Relaxed structures: Pb2AuI7

In Pb2AuI7, a fraction x of the Pb atoms was replaced by Sn. Every composition used one cell of 10 atoms with 2 of these sites, and the atoms and the lattice relaxed.

Pb2AuI7 (P-1), relaxed in SG4 (VASP):
{"group": "P-1", "cell": {"a": 4.509, "b": 7.56, "c": 12.151, "alpha": 74.49, "beta": 83.32, "gamma": 73.13}, "sites": [["Au", "1a", 0, 0, 0], ["I", "1b", 0, 0, 0.5], ["I", "2i", 0.0087, 0.909, 0.8038], ["I", "2i", 0.2413, 0.2842, 0.8995], ["I", "2i", 0.3027, 0.4693, 0.3635], ["Pb", "2i", 0.3443, 0.2253, 0.6374]]}

SnPbAuI7 (P1), relaxed in PBEsol (our DFT code):
10
Lattice="4.489 0.0038 -0.009 2.162 7.1049 0.0454 1.4381 2.7707 11.7167" pbc="T T T"
I 5.118 5.318 1.189
I 4.941 1.256 2.279
I 2.89 4.307 4.31
Pb 5.135 6.531 4.256
I 7.369 8.487 5.928
Sn 2.878 3.4 7.493
I 5.175 5.526 7.494
I 3.181 8.649 9.449
I 3.014 4.542 10.519
Au 3.625 9.871 11.753

SnPbAuI7 (P1), relaxed in SG4 (VASP):
10
Lattice="4.473 0.005 -0.0088 2.1565 7.1713 0.0634 1.4342 2.8253 11.6874" pbc="T T T"
I 5.1 5.394 1.21
I 4.943 1.24 2.281
I 2.884 4.373 4.314
Pb 5.116 6.607 4.273
I 7.345 8.584 5.936
Sn 2.886 3.439 7.469
I 5.159 5.574 7.478
I 3.146 8.796 9.432
I 3.002 4.59 10.483
Au 1.455 2.823 11.678

Sn2AuI7 (P-1), relaxed in PBEsol (our DFT code):
{"group": "P-1", "cell": {"a": 4.459, "b": 7.38, "c": 12.084, "alpha": 75.01, "beta": 83.21, "gamma": 73.14}, "sites": [["Au", "1a", 0, 0, 0], ["I", "1b", 0, 0, 0.5], ["I", "2i", 0.0096, 0.9019, 0.8034], ["I", "2i", 0.2383, 0.2926, 0.8971], ["I", "2i", 0.306, 0.4684, 0.3647], ["Sn", "2i", 0.3296, 0.226, 0.6394]]}

Sn2AuI7 (P-1), relaxed in SG4 (VASP):
{"group": "P-1", "cell": {"a": 4.437, "b": 7.425, "c": 12.065, "alpha": 74.65, "beta": 83.25, "gamma": 73.3}, "sites": [["Au", "1a", 0, 0, 0], ["I", "1b", 0, 0, 0.5], ["I", "2i", 0.0008, 0.9073, 0.8028], ["I", "2i", 0.2394, 0.2908, 0.8959], ["I", "2i", 0.3048, 0.4703, 0.3655], ["Sn", "2i", 0.3337, 0.2248, 0.6386]]}
